Orthorhombic RePt3Fe4 from first principles

RePt3Fe4 was built from MnFe (Pmma) by replacing Mn by Re, then replacing 75% of the Re by Pt in an ordered pattern.

How was it computed?
Structure relaxed by PBEsol in our DFT code. Relaxed separately: the machine-learned potential PET-OMat-S.

Computing times, on virtual CPUs of a shared AMD EPYC server
Method | k-points | One run
PBEsol (our DFT code) | 9×9×9 | 3.8 min on 1 CPU
r2SCAN (VASP) | 9×9×9 | not given
PET-OMat-S | n/a | under 1 s on 1 CPU
PBEsol+DMFT (w2dynamics) | 8×8×8 | not given
One run is the wall time to compute the 8-atom cell from scratch, at fixed geometry with those k-points, plus any analysis of its bands, orbitals and charges, which differs between methods. DMFT's k-points and times are for primitive cells, which can have fewer atoms, and one run covers its bands and all the iterations of its loop.

Bulk RePt3Fe4 was computed with parallel spins. At its relaxed geometry under PBEsol, the lower of two antiparallel starts ends about 20 meV per magnetic atom lower, so the moment, gap and stability given are not the ground state's.

Where are the atoms?
Orthorhombic, Fmm2 (No. 42), with a = 5.329 Å, b = 8.473 Å, c = 9.136 Å
Re 4a (0, 0, 0.471)
Pt 4a (0, 0, 0.961), 8c (0, 0.242, 0.287)
Fe 8d (0.259, 0, 0.202), 8b (1/4, 1/4, 0.044)

What is known of its stability?
At 0 K, PET-OMat-S finds no imaginary vibration in a supercell of 64 atoms. Its PBEsol energy of mixing from ReFe and PtFe in the Pmma structure is +79 meV/atom.

What does the calculation predict?
Property | Method and value
Formation energy (eV/atom) | PET-OMat-S gives −0.051
Volume per atom (Å³) | PET-OMat-S gives 12.72
Bulk modulus (GPa) | PET-OMat-S gives 275

The hybrid HISS in our DFT code has no result, as its electronic state failed the program's own checks. The hybrid HSE06 in our DFT code has no result, as its electronic state failed the program's own checks. Dynamical mean-field theory (PBEsol+DMFT in w2dynamics; U = 6.6 eV and J = 0.82 eV on Fe d) describes the paramagnet at 600 K. Such results depend on U and J. The paramagnet is a metal whose quasiparticles are damped, so its mass enhancement is rough. It has a mass enhancement of 2.6 and unscreened d moments of up to 1.4 μB.